Relaxed structures: GaAlB2N4

Hydrostatic pressure was applied to GaAlB2N4. The atoms and the lattice relaxed at each pressure.

GaAlB2N4 (P-6m2), unstable to distortion according to a learned potential, relaxed in PBE+D3(BJ) (VASP):
{"group": "P-6m2", "cell": {"a": 2.908, "c": 12.421}, "sites": [["Al", "1a", 0, 0, 0], ["B", "2h", "1/3", "2/3", 0.2475], ["Ga", "1b", 0, 0, 0.5], ["N", "1c", "1/3", "2/3", 0], ["N", "1d", "1/3", "2/3", 0.5], ["N", "2i", "2/3", "1/3", 0.2479]]}

GaAlB2N4 (P-6m2), at 1 GPa, relaxed in PBE+D3(BJ) (VASP):
{"group": "P-6m2", "cell": {"a": 2.905, "c": 12.042}, "sites": [["Al", "1a", 0, 0, 0], ["B", "2h", "1/3", "2/3", 0.2473], ["Ga", "1b", 0, 0, 0.5], ["N", "1c", "1/3", "2/3", 0], ["N", "1d", "1/3", "2/3", 0.5], ["N", "2i", "2/3", "1/3", 0.2478]]}

GaAlB2N4 (P-6m2), at 2 GPa, relaxed in PBE+D3(BJ) (VASP):
{"group": "P-6m2", "cell": {"a": 2.903, "c": 11.757}, "sites": [["Al", "1a", 0, 0, 0], ["B", "2h", "1/3", "2/3", 0.247], ["Ga", "1b", 0, 0, 0.5], ["N", "1c", "1/3", "2/3", 0], ["N", "1d", "1/3", "2/3", 0.5], ["N", "2i", "2/3", "1/3", 0.2477]]}

GaAlB2N4 (P-6m2), at 4 GPa, relaxed in PBE+D3(BJ) (VASP):
{"group": "P-6m2", "cell": {"a": 2.899, "c": 11.327}, "sites": [["Al", "1a", 0, 0, 0], ["B", "2h", "1/3", "2/3", 0.2465], ["Ga", "1b", 0, 0, 0.5], ["N", "1c", "1/3", "2/3", 0], ["N", "1d", "1/3", "2/3", 0.5], ["N", "2i", "2/3", "1/3", 0.2473]]}
